Relaxed structures: Sn3S2Se4

In Sn3S2Se4, one S atom in 8 was replaced by P, Cl or As. All runs used one cell of 36 atoms, in which the atoms and the lattice relaxed.

Sn3S2Se4 (P-3m1), relaxed in r2SCAN+D3(BJ) (VASP):
{"group": "P-3m1", "cell": {"a": 3.772, "c": 18.465}, "sites": [["S", "2d", "1/3", "2/3", 0.7489], ["Se", "2d", "1/3", "2/3", 0.0861], ["Se", "2d", "1/3", "2/3", 0.4144], ["Sn", "1a", 0, 0, 0], ["Sn", "2c", 0, 0, 0.3286]]}

Sn3S2Se4 (P-3m1), relaxed in rev-vdW-DF2 (VASP):
{"group": "P-3m1", "cell": {"a": 3.806, "c": 18.241}, "sites": [["S", "2d", "1/3", "2/3", 0.2485], ["Se", "2d", "1/3", "2/3", 0.5837], ["Se", "2d", "1/3", "2/3", 0.9115], ["Sn", "1a", 0, 0, 0], ["Sn", "2c", 0, 0, 0.3281]]}

P substituting for S in Sn3S2Se4 (P-3m1), 1 in 8, spin-polarized, relaxed in r2SCAN+D3(BJ) (VASP):
{"group": "P3m1", "cell": {"a": 7.583, "c": 18.13}, "sites": [["P", "1a", 0, 0, 0.7512], ["S", "1c", "2/3", "1/3", 0.2504], ["S", "3d", 0.0039, 0.5019, 0.7525], ["S", "3d", 0.1668, 0.3336, 0.2507], ["Se", "1a", 0, 0, 0.0843], ["Se", "1a", 0, 0, 0.4161], ["Se", "1c", "2/3", "1/3", 0.589], ["Se", "1c", "2/3", "1/3", 0.9099], ["Se", "3d", 0.0019, 0.501, 0.0835], ["Se", "3d", 0.165, 0.3301, 0.9087], ["Se", "3d", 0.1664, 0.3328, 0.5867], ["Se", "3d", 0.5001, 0.0002, 0.4163], ["Sn", "1b", "1/3", "2/3", 0.3296], ["Sn", "1b", "1/3", "2/3", 0.6718], ["Sn", "1b", "1/3", "2/3", 0.9954], ["Sn", "3d", 0.3331, 0.1665, 0.9968], ["Sn", "3d", 0.3331, 0.1666, 0.3293], ["Sn", "3d", 0.3358, 0.1679, 0.6762]]}

P substituting for S in Sn3S2Se4 (P-3m1), 1 in 8, spin-polarized, relaxed in rev-vdW-DF2 (VASP):
{"group": "P3m1", "cell": {"a": 7.665, "c": 17.718}, "sites": [["P", "1a", 0, 0, 0.7647], ["S", "1c", "2/3", "1/3", 0.2477], ["S", "3d", 0.007, 0.5035, 0.7595], ["S", "3d", 0.167, 0.3341, 0.248], ["Se", "1a", 0, 0, 0.083], ["Se", "1a", 0, 0, 0.4195], ["Se", "1c", "2/3", "1/3", 0.5931], ["Se", "1c", "2/3", "1/3", 0.902], ["Se", "3d", 0.0027, 0.5014, 0.0813], ["Se", "3d", 0.1632, 0.3264, 0.8992], ["Se", "3d", 0.1657, 0.3315, 0.5875], ["Se", "3d", 0.5003, 0.0007, 0.4198], ["Sn", "1b", "1/3", "2/3", 0.3301], ["Sn", "1b", "1/3", "2/3", 0.6745], ["Sn", "1b", "1/3", "2/3", 0.9892], ["Sn", "3d", 0.3312, 0.1656, 0.6818], ["Sn", "3d", 0.3327, 0.1663, 0.9919], ["Sn", "3d", 0.3332, 0.1666, 0.3295]]}

Cl substituting for S in Sn3S2Se4 (P-3m1), 1 in 8, relaxed in r2SCAN+D3(BJ) (VASP):
{"group": "P3m1", "cell": {"a": 7.568, "c": 18.496}, "sites": [["Cl", "1a", 0, 0, 0.7536], ["S", "1c", "2/3", "1/3", 0.2507], ["S", "3d", 0.1658, 0.3317, 0.2505], ["S", "3d", 0.5022, 0.0044, 0.7494], ["Se", "1a", 0, 0, 0.087], ["Se", "1a", 0, 0, 0.4134], ["Se", "1c", "2/3", "1/3", 0.5782], ["Se", "1c", "2/3", "1/3", 0.9156], ["Se", "3d", 0.1657, 0.3314, 0.5871], ["Se", "3d", 0.1667, 0.3334, 0.9154], ["Se", "3d", 0.5, 0.0001, 0.4134], ["Se", "3d", 0.5002, 0.0004, 0.0872], ["Sn", "1b", "1/3", "2/3", 0.0016], ["Sn", "1b", "1/3", "2/3", 0.3273], ["Sn", "1b", "1/3", "2/3", 0.6738], ["Sn", "3d", 0.333, 0.1665, 0.3278], ["Sn", "3d", 0.3334, 0.1667, 0.0014], ["Sn", "3d", 0.3483, 0.1741, 0.6674]]}

Cl substituting for S in Sn3S2Se4 (P-3m1), 1 in 8, relaxed in rev-vdW-DF2 (VASP):
{"group": "P3m1", "cell": {"a": 7.648, "c": 18.205}, "sites": [["Cl", "1a", 0, 0, 0.7559], ["S", "1c", "2/3", "1/3", 0.248], ["S", "3d", 0.1665, 0.3329, 0.2475], ["S", "3d", 0.5025, 0.005, 0.7519], ["Se", "1a", 0, 0, 0.0899], ["Se", "1a", 0, 0, 0.4154], ["Se", "1c", "2/3", "1/3", 0.5754], ["Se", "1c", "2/3", "1/3", 0.9132], ["Se", "3d", 0.0019, 0.5009, 0.4154], ["Se", "3d", 0.1656, 0.3311, 0.5846], ["Se", "3d", 0.1673, 0.3346, 0.9134], ["Se", "3d", 0.5005, 0.0009, 0.0904], ["Sn", "1b", "1/3", "2/3", 0.0027], ["Sn", "1b", "1/3", "2/3", 0.3263], ["Sn", "1b", "1/3", "2/3", 0.674], ["Sn", "3d", 0.3331, 0.1666, 0.3273], ["Sn", "3d", 0.3336, 0.1668, 0.0017], ["Sn", "3d", 0.3486, 0.1743, 0.6675]]}

As substituting for S in Sn3S2Se4 (P-3m1), 1 in 8, spin-polarized, relaxed in r2SCAN+D3(BJ) (VASP):
{"group": "P3m1", "cell": {"a": 7.591, "c": 18.151}, "sites": [["As", "1a", 0, 0, 0.7596], ["S", "1c", "2/3", "1/3", 0.2505], ["S", "3d", 0.004, 0.502, 0.7524], ["S", "3d", 0.1668, 0.3336, 0.2506], ["Se", "1a", 0, 0, 0.0834], ["Se", "1a", 0, 0, 0.4158], ["Se", "1c", "2/3", "1/3", 0.5891], ["Se", "1c", "2/3", "1/3", 0.9094], ["Se", "3d", 0.0009, 0.5004, 0.083], ["Se", "3d", 0.1655, 0.3311, 0.9084], ["Se", "3d", 0.1668, 0.3335, 0.5866], ["Se", "3d", 0.5001, 0.0003, 0.4159], ["Sn", "1b", "1/3", "2/3", 0.3294], ["Sn", "1b", "1/3", "2/3", 0.6722], ["Sn", "1b", "1/3", "2/3", 0.996], ["Sn", "3d", 0.3332, 0.1666, 0.9962], ["Sn", "3d", 0.3332, 0.1666, 0.3291], ["Sn", "3d", 0.3362, 0.1681, 0.676]]}

As substituting for S in Sn3S2Se4 (P-3m1), 1 in 8, spin-polarized, relaxed in rev-vdW-DF2 (VASP):
{"group": "P3m1", "cell": {"a": 7.681, "c": 17.726}, "sites": [["As", "1a", 0, 0, 0.7708], ["S", "1c", "2/3", "1/3", 0.2479], ["S", "3d", 0.0071, 0.5036, 0.7586], ["S", "3d", 0.1669, 0.3339, 0.2479], ["Se", "1a", 0, 0, 0.0829], ["Se", "1a", 0, 0, 0.4192], ["Se", "1c", "2/3", "1/3", 0.5916], ["Se", "1c", "2/3", "1/3", 0.9022], ["Se", "3d", 0.0002, 0.5001, 0.082], ["Se", "3d", 0.1643, 0.3287, 0.8998], ["Se", "3d", 0.1658, 0.3316, 0.5868], ["Se", "3d", 0.5002, 0.0003, 0.4194], ["Sn", "1b", "1/3", "2/3", 0.3297], ["Sn", "1b", "1/3", "2/3", 0.674], ["Sn", "1b", "1/3", "2/3", 0.9923], ["Sn", "3d", 0.3326, 0.1663, 0.9918], ["Sn", "3d", 0.3332, 0.1666, 0.3294], ["Sn", "3d", 0.334, 0.167, 0.6806]]}
